Relaxed structures: VO2

Superlattices of VO2 and NbO2 were built with (100) interfaces. Each has n planes of V and then n of Nb, and n was varied. Each stands free: its atoms and lattice relaxed, so the two kinds of layer share one in-plane lattice. The two pure crystals are given unstrained, in the same structure.

NbVO4 (Cmmm), 1 + 1 superlattice, spin-polarized, unstable to distortion according to a learned potential, relaxed in PBEsol (VASP):
{"group": "Cmmm", "cell": {"a": 6.568, "b": 6.66, "c": 2.954}, "sites": [["Nb", "2b", 0, 0.5, 0], ["O", "4g", 0.1966, 0, 0], ["O", "4j", 0, 0.2965, 0.5], ["V", "2d", 0, 0, 0.5]]}

NbVO4 (Pmn21), 2 + 2 superlattice, spin-polarized, relaxed in PBEsol (VASP):
{"group": "Pmn2_1", "cell": {"a": 2.97, "b": 9.367, "c": 4.672}, "sites": [["Nb", "2a", 0, 0.8606, 0.4867], ["O", "2a", 0, 0.0255, 0.8037], ["O", "2a", 0, 0.2278, 0.2096], ["O", "2a", 0, 0.5234, 0.8022], ["O", "2a", 0, 0.7196, 0.1991], ["V", "2a", 0, 0.3912, 0.4987]]}
